Relaxed structures: Cr2WMoN4

In Cr2WMoN4, one Mo atom in 4 was replaced by Ti or Mn. All runs used one cell of 32 atoms, in which the atoms and the lattice relaxed.

Ti substituting for Mo in Cr2WMoN4 (P3m1), 1 in 4, relaxed in PBE (Quantum ESPRESSO):
{"group": "P3m1", "cell": {"a": 5.596, "c": 10.846}, "sites": [["Cr", "1a", 0, 0, 0.2563], ["Cr", "1a", 0, 0, 0.4887], ["Cr", "3d", 0.0028, 0.5014, 0.2584], ["Cr", "3d", 0.5009, 0.0018, 0.4894], ["Mo", "3d", 0.5008, 0.0015, 0.0097], ["N", "1b", "1/3", "2/3", 0.6156], ["N", "1b", "1/3", "2/3", 0.8682], ["N", "1c", "2/3", "1/3", 0.142], ["N", "1c", "2/3", "1/3", 0.3762], ["N", "3d", 0.1665, 0.333, 0.1418], ["N", "3d", 0.1666, 0.3332, 0.3763], ["N", "3d", 0.3315, 0.1658, 0.8687], ["N", "3d", 0.3334, 0.1667, 0.6151], ["Ti", "1a", 0, 0, 0.0086], ["W", "1a", 0, 0, 0.742], ["W", "3d", 0.5005, 0.0009, 0.7414]]}
